CsNCO (R3m)

CsNCO was modelled from NaNCO (R3m) by replacing Na by Cs.

VASP relaxed the cell in HSE06, with PBE PAW potentials (C, N, O, Cs_sv), a 520 eV cutoff, Gaussian smearing of 0.02 eV, 25% exact exchange screened at 0.2 1/Å, and energies, forces and stresses corrected to twice the k-points along each axis by r2SCAN's change. A copy was also relaxed with r2SCAN (VASP) and the machine-learned potential SevenNet-0.

Computing times, on virtual CPUs of a shared Intel Xeon server
Method | k-points | One run
HSE06 (VASP) | 5×5×5 | not given
r2SCAN (VASP) | 8×8×8 | not given
rSCAN (GPAW) | 8×8×8 | 7 min on 2 CPUs
TASK (VASP) | 8×8×8 | not given
PBE0 (VASP) | 5×5×5 | not given
HSE06+BSE (VASP) | 7×7×7 | not given
SevenNet-0 | n/a | under 1 s on 1 CPU
One run is the wall time to compute the 4-atom cell from scratch, at fixed geometry with those k-points, plus any analysis of its bands, orbitals and charges, which differs between methods. Semilocal runs correct the energies, forces and stresses of HSE06 (VASP) for a coarse k-mesh, and a single run's time leaves them out. The time of a method with +BSE in its name includes its semilocal bands and screening, but not the run whose gap it borrows.

The formation energy's elemental references include diamond-cubic C.

The crystal is trigonal, R3m (No. 160, hexagonal axes), with a = 4.777 Å, c = 16.784 Å. Its sites are C 3a (0, 0, 0.5040); N 3a (0, 0, 0.5746); O 3a (0, 0, 0.4313); Cs 3a (0, 0, 0.0010). Cs has 3 N at 3.17 and 3 O at 3.20 Å.

At 0 K, PBEsol in the program Quantum ESPRESSO finds no imaginary vibration at the zone centre.

Property | HSE06 | r2SCAN | SevenNet-0
Band gap (eV) | 5.49 | 4.64 | n/a
Formation energy (eV/atom) | −1.025 | −1.100 | −1.061
Volume per atom (Å³) | 27.64 | 27.17 | 27.12
Bulk modulus (GPa) | n/a | n/a | 15
Harmonic-mean electron mass (m_e) | n/a | 0.608 | n/a
Shear modulus (GPa) | n/a | n/a | 3

In HSE06 the gap is indirect; the conduction edge is mainly N s, Cs s and O s. TASK in the program VASP disagrees on the band gap, giving 7.11 eV. Excitons were added by the Bethe-Salpeter equation (HSE06+BSE, in VASP), on PBEsol bands moved rigidly to the gap of HSE06. In tests, such excitons' binding energies lay up to 35% above those of published calculations. The ions are held still. In a polar crystal their screening weakens the real binding, at times severalfold if it is well under 1 eV. The equation's k-mesh and limited bands can put its refractive index 5% off, or 10% near the absorption edge. HSE06's gap is often 1 to 3 eV too narrow in a wide-gap crystal, and about 1 eV in a thin film, which puts the excitons too low by as much, and an index up to 15% too high. In HSE06+BSE, the lowest direct exciton's binding energy is 2.19 eV, the lowest bright exciton's energy is 3.58 eV and the mean refractive index at 589 nm is 1.57. The binding energy counts from the smallest direct gap, and that exciton is bright.

A sample of this composition has been made, with a cell that fits I4/mcm (Reckeweg et al., 2020).